Relaxed structures: Mg4STe3

In Mg4STe3, one Te atom in 12 (site 3 of 3) was replaced by As, Se or Sb. All runs used one cell of 32 atoms, in which the atoms and the lattice relaxed.

As substituting for Te (site 3 of 3) in Mg4STe3 (P3m1), 1 in 12, spin-polarized, relaxed in PBE:
{"group": "P3m1", "cell": {"a": 8.847, "c": 14.591}, "sites": [["As", "1c", "2/3", "1/3", 0.9317], ["Mg", "1a", 0, 0, 0.0046], ["Mg", "1a", 0, 0, 0.4768], ["Mg", "1c", "2/3", "1/3", 0.2721], ["Mg", "1c", "2/3", "1/3", 0.7536], ["Mg", "3d", 0.1668, 0.3337, 0.2709], ["Mg", "3d", 0.167, 0.334, 0.7419], ["Mg", "3d", 0.5002, 0.0004, 0.4778], ["Mg", "3d", 0.5108, 0.0215, 0.0044], ["S", "1c", "2/3", "1/3", 0.4396], ["S", "3d", 0.1668, 0.3336, 0.4388], ["Te", "1a", 0, 0, 0.198], ["Te", "1a", 0, 0, 0.6701], ["Te", "3d", 0.1683, 0.3367, 0.9351], ["Te", "3d", 0.5003, 0.0006, 0.1978], ["Te", "3d", 0.5018, 0.0035, 0.6712]]}

Se substituting for Te (site 3 of 3) in Mg4STe3 (P3m1), 1 in 12, relaxed in PBE:
{"group": "P3m1", "cell": {"a": 8.891, "c": 14.43}, "sites": [["Mg", "1a", 0, 0, 0.0059], ["Mg", "1a", 0, 0, 0.474], ["Mg", "1c", "2/3", "1/3", 0.2713], ["Mg", "1c", "2/3", "1/3", 0.7545], ["Mg", "3d", 0.1662, 0.3324, 0.741], ["Mg", "3d", 0.1681, 0.3361, 0.2696], ["Mg", "3d", 0.5004, 0.0008, 0.4786], ["Mg", "3d", 0.5078, 0.0156, 0.0004], ["S", "1c", "2/3", "1/3", 0.4403], ["S", "3d", 0.1678, 0.3355, 0.4393], ["Se", "1c", "2/3", "1/3", 0.9376], ["Te", "1a", 0, 0, 0.2012], ["Te", "1a", 0, 0, 0.6689], ["Te", "3d", 0.1671, 0.3342, 0.9359], ["Te", "3d", 0.501, 0.0021, 0.1962], ["Te", "3d", 0.5024, 0.0049, 0.6744]]}

Sb substituting for Te (site 3 of 3) in Mg4STe3 (P3m1), 1 in 12, spin-polarized, relaxed in PBE:
{"group": "P3m1", "cell": {"a": 8.888, "c": 14.679}, "sites": [["Mg", "1a", 0, 0, 0.0045], ["Mg", "1a", 0, 0, 0.4793], ["Mg", "1c", "2/3", "1/3", 0.2724], ["Mg", "1c", "2/3", "1/3", 0.7371], ["Mg", "3d", 0.0005, 0.5003, 0.4763], ["Mg", "3d", 0.1654, 0.3307, 0.2725], ["Mg", "3d", 0.1674, 0.3347, 0.7409], ["Mg", "3d", 0.5019, 0.0038, 0.0102], ["S", "1c", "2/3", "1/3", 0.4391], ["S", "3d", 0.1658, 0.3316, 0.439], ["Sb", "1c", "2/3", "1/3", 0.9275], ["Te", "1a", 0, 0, 0.1972], ["Te", "1a", 0, 0, 0.672], ["Te", "3d", 0.0011, 0.5005, 0.2018], ["Te", "3d", 0.0021, 0.5011, 0.6681], ["Te", "3d", 0.1676, 0.3352, 0.9347]]}
